Relaxed structures: Ti2Nb2CN3

Shear strain was applied to Ti2Nb2CN3 between [110] and [001]. The strain is the decrease of the right angle between them, in hundredths of a radian. Indices refer to the conventional cell of the ordered crystal (I4/mmm). On the tetragonal axes of the simpler crystal in which C and N aren't told apart, [001] is of the type <001> and [110] is of the type <100>. Only the atoms relaxed in the strained cells.

Ti2Nb2CN3 (I4/mmm), +1.2% shear strain between [110] and [001], relaxed in LDA (VASP):
{"group": "C2/m", "cell": {"a": 6.085, "b": 6.085, "c": 5.228, "beta": 124.9}, "sites": [["C", "2a", 0, 0, 0], ["N", "2b", 0, 0.5, 0], ["N", "4h", 0, 0.2502, 0.5], ["Nb", "4e", 0.25, 0.25, 0], ["Ti", "4i", 0.2458, 0, 0.492]]}

Ti2Nb2CN3 (I4/mmm), +2.4% shear strain between [110] and [001], relaxed in LDA (VASP):
{"group": "C2/m", "cell": {"a": 6.086, "b": 6.085, "c": 5.199, "beta": 124.44}, "sites": [["C", "2a", 0, 0, 0], ["N", "2b", 0, 0.5, 0], ["N", "4h", 0, 0.2503, 0.5], ["Nb", "4e", 0.25, 0.25, 0], ["Ti", "4i", 0.2456, 0, 0.492]]}

Ti2Nb2CN3 (I4/mmm), +3.6% shear strain between [110] and [001], relaxed in LDA (VASP):
{"group": "C2/m", "cell": {"a": 6.086, "b": 6.085, "c": 5.169, "beta": 123.98}, "sites": [["C", "2a", 0, 0, 0], ["N", "2b", 0, 0.5, 0], ["N", "4h", 0, 0.2505, 0.5], ["Nb", "4e", 0.25, 0.25, 0], ["Ti", "4i", 0.2454, 0, 0.492]]}
